Relaxed structures: Nb4VN5

In Nb4VN5, every V atom was replaced by Cr or Ta. Each began in the structure of Nb4VN5, and the atoms and the lattice relaxed within its symmetry.

Nb4CrN5 (I4/mmm), spin-polarized, not the ground state, relaxed in r2SCAN:
{"group": "I4/mmm", "cell": {"a": 3.061, "c": 22.301}, "sites": [["Cr", "2a", 0, 0, 0], ["N", "2b", 0, 0, 0.5], ["N", "4e", 0, 0, 0.0913], ["N", "4e", 0, 0, 0.2944], ["Nb", "4e", 0, 0, 0.192], ["Nb", "4e", 0, 0, 0.3977]]}

Nb4TaN5 (I4/mmm), unstable to distortion according to a learned potential, relaxed in PBEsol:
{"group": "I4/mmm", "cell": {"a": 3.089, "c": 22.055}, "sites": [["N", "2b", 0, 0, 0.5], ["N", "4e", 0, 0, 0.0961], ["N", "4e", 0, 0, 0.2956], ["Nb", "4e", 0, 0, 0.1948], ["Nb", "4e", 0, 0, 0.3958], ["Ta", "2a", 0, 0, 0]]}
